Relaxed structures: MgCu2Zn4

Films of MgCu2Zn4 were cut with (0001) or (10-11) faces. Each has the bulk's composition, and bare surfaces. Indices refer to the conventional cell of the ordered crystal (R-3m). The in-plane lattice was held at the bulk's, and all atoms relaxed.

MgCu2Zn4 (R-3m), relaxed in r2SCAN+rVV10:
{"group": "R-3m", "cell": {"a": 4.229, "c": 18.458}, "sites": [["Cu", "6c", 0, 0, 0.2777], ["Mg", "3a", 0, 0, 0], ["Zn", "6c", 0, 0, 0.1439], ["Zn", "6c", 0, 0, 0.4195]]}

The (0001) surface of MgCu2Zn4 (R-3m), 12.4 Å film, relaxed in r2SCAN+rVV10:
14
Lattice="4.2288 0 0 -2.1144 3.6623 0 0 0 24.4848" pbc="T T F"
Zn 0 2.442 6.5
Cu 0 0 7.292
Zn 2.114 1.221 7.487
Mg 0 2.442 9.036
Cu 2.114 1.221 10.328
Zn 0 0 10.534
Zn 0 2.442 11.682
Zn 2.114 1.221 12.803
Zn 0 0 13.95
Cu 0 2.442 14.157
Mg 2.114 1.221 15.449
Zn 0 2.442 16.998
Cu 0 0 17.193
Zn 2.114 1.221 17.985
